Relaxed structures: MgSiN2

In MgSiN2, a fraction x of the Si atoms was replaced by Sn. Every composition used one cell of 16 atoms with 4 of these sites, and the atoms and the lattice relaxed.

Mg4SnSi3N8 (P3m1), relaxed in PBE:
{"group": "P3m1", "cell": {"a": 6.385, "c": 5.365}, "sites": [["Mg", "1b", "1/3", "2/3", 0.0238], ["Mg", "3d", 0.3202, 0.1601, 0.0077], ["N", "1b", "1/3", "2/3", 0.6042], ["N", "1c", "2/3", "1/3", 0.0923], ["N", "3d", 0.1667, 0.3335, 0.1682], ["N", "3d", 0.3001, 0.15, 0.6061], ["Si", "3d", 0.1628, 0.3257, 0.4767], ["Sn", "1c", "2/3", "1/3", 0.4636]]}

Mg2SnSiN4 (Pm), relaxed in PBE:
{"group": "Pm", "cell": {"a": 5.422, "b": 3.27, "c": 5.699, "beta": 90.29}, "sites": [["Mg", "1a", 0.0177, 0, 0.6557], ["Mg", "1b", 0.008, 0.5, 0.1812], ["N", "1a", 0.1048, 0, 0.9992], ["N", "1a", 0.6091, 0, 0.6318], ["N", "1b", 0.1724, 0.5, 0.5029], ["N", "1b", 0.6155, 0.5, 0.203], ["Si", "1b", 0.4794, 0.5, 0.4937], ["Sn", "1a", 0.473, 0, 0.9992]]}

Mg4Sn3SiN8 (P3m1), relaxed in PBE:
{"group": "P3m1", "cell": {"a": 6.737, "c": 5.496}, "sites": [["Mg", "1b", "1/3", "2/3", 0.0088], ["Mg", "3d", 0.3464, 0.1732, 0.0149], ["N", "1b", "1/3", "2/3", 0.6259], ["N", "1c", "2/3", "1/3", 0.176], ["N", "3d", 0.1654, 0.3308, 0.1131], ["N", "3d", 0.3717, 0.1858, 0.6171], ["Si", "1c", "2/3", "1/3", 0.4814], ["Sn", "3d", 0.1667, 0.3334, 0.4776]]}
